HfNb2VN4 (P3m1)

The starting structure is that of NbN (P6_3/mmc), with 1/4 of the Nb replaced by Hf and 1/4 of the Nb replaced by V in one ordered arrangement.

Structure relaxed by r2SCAN in our DFT code. Relaxed separately: PBEsol (our DFT code).

Computing times, on virtual CPUs of a shared AMD EPYC server
Method | k-points | One run
r2SCAN (our DFT code) | 16×16×4 | 54 s on 1 CPU
PBEsol (our DFT code) | 16×16×4 | 56 s on 1 CPU
MS0 (VASP) | 16×16×4 | not given
r2SCAN+SOC (our DFT code) | 16×16×4 | 1.9 min on 2 CPUs
HSE06 (our DFT code) | 13×13×3 | 54 s on 6 CPUs
HSE12+SOC (our DFT code) | 13×13×3 | 3.2 min on 16 CPUs
One run is the wall time to compute the 8-atom cell from scratch, at fixed geometry with those k-points, plus any analysis of its bands, orbitals and charges, which differs between methods.

The resistivity is only the part that phonons cause in a perfect, ordered crystal, by the Boltzmann equation with harmonic phonons and no thermal expansion. In tests, half of 74 compounds measured 1.1 to 2 times r2SCAN's value, or 1.2 to 2.1 times PBEsol's, in part from their defects. A quarter measured more, carbides often several times as much, and a few about a third less than was computed. Spin-orbit coupling is left out, and can matter with Hf: in tests with Ta, W, Re, Ir and Pt, leaving it out put the resistivity 4 to 36% low. The mean over directions is the inverse of the mean conductivity, and is near a polycrystal's value.

data_HfNb2VN4
_symmetry_space_group_name_H-M 'P3m1'
_symmetry_Int_Tables_number 156
_cell_length_a 2.965
_cell_length_b 2.965
_cell_length_c 10.905
_cell_angle_alpha 90
_cell_angle_beta 90
_cell_angle_gamma 120
loop_
_atom_site_label
_atom_site_fract_x
_atom_site_fract_y
_atom_site_fract_z
N1 0.3333 0.6667 0.2494
N2 0.3333 0.6667 0.9971
N3 0.3333 0.6667 0.7419
N4 0.3333 0.6667 0.512
V1 0.6667 0.3333 0.6244
Nb1 0.6667 0.3333 0.1252
Nb2 0 0 0.8683
Hf1 0 0 0.3818

Property | r2SCAN | PBEsol
Formation energy (eV/atom) | −1.353 | −1.363
Volume per atom (Å³) | 10.38 | 10.17
Resistivity from phonons at 300 K (mean over directions), in μΩ cm | 39.5 | 28.7
Bulk modulus (GPa) | n/a | 318

It has no band gap in r2SCAN, and the states at the Fermi level are mainly V d, Hf d and Nb d. It has none in HSE06 or HSE12+SOC either.

At 0 K, r2SCAN finds no imaginary vibration in a supercell of 400 atoms.